HgCdSb (F-43m)

This crystal was built from AgCdSb (F-43m) by replacing Ag by Hg.

Method
GPAW relaxed the cell in PBEsol, with GPAW's PBE PAW data sets, plane waves to 550 eV, Gaussian smearing of 0.1 eV. A copy was also relaxed with the machine-learned potential PET-OMat-S and LDA (VASP).

Computing times, on virtual CPUs of a shared server
Method | k-points | One run
PBEsol (GPAW) | 10×10×10 | 50 s on 2 CPUs
LDA (VASP) | 10×10×10 | not given
MS2 (GPAW) | 10×10×10 | 2.6 min on 2 CPUs
PET-OMat-S | n/a | under 1 s on 1 CPU
One run is the wall time to compute the 3-atom cell from scratch, at fixed geometry with those k-points, plus any analysis of its bands, orbitals and charges, which differs between methods.

A machine-learned potential finds that this structure, once disturbed, distorts and gains at least 89 meV per atom. The density of states is a broadened average over interpolated bands, and can be 20% or more from the value at the Fermi level itself. PBEsol: This metal's shear constants change too much with the k-mesh or smearing to give. The Fermi velocity is from interpolated bands, which at times puts it 10 to 20% too low.

Structure
The crystal is cubic (F-43m). Its primitive cell in POSCAR format:
HgCdSb
1.0
0 3.4145 3.4145
3.4145 0 3.4145
3.4145 3.4145 0
Hg Cd Sb
1 1 1
Direct
0.25 0.25 0.25
0.5 0.5 0.5
0 0 0

Properties
Property | Method and value
Formation energy (eV/atom) | PBEsol gives 0.144, PET-OMat-S gives 0.143, LDA gives 0.138
Volume per atom (Å³) | PBEsol gives 26.54, PET-OMat-S gives 28.25, LDA gives 25.86
Density of states at E_F (states/eV per atom) | PBEsol gives 0.53, LDA gives 0.53
Highest phonon at Γ (cm⁻¹) | PBEsol gives 97, PET-OMat-S gives 90, LDA gives 101
Mean Fermi velocity (10⁵ m/s) | PBEsol gives 8.7, LDA gives 8.8

It has no band gap in PBEsol.

Stability
At 0 K, PBEsol finds it unstable against strain. In PBEsol it is unstable against its elements.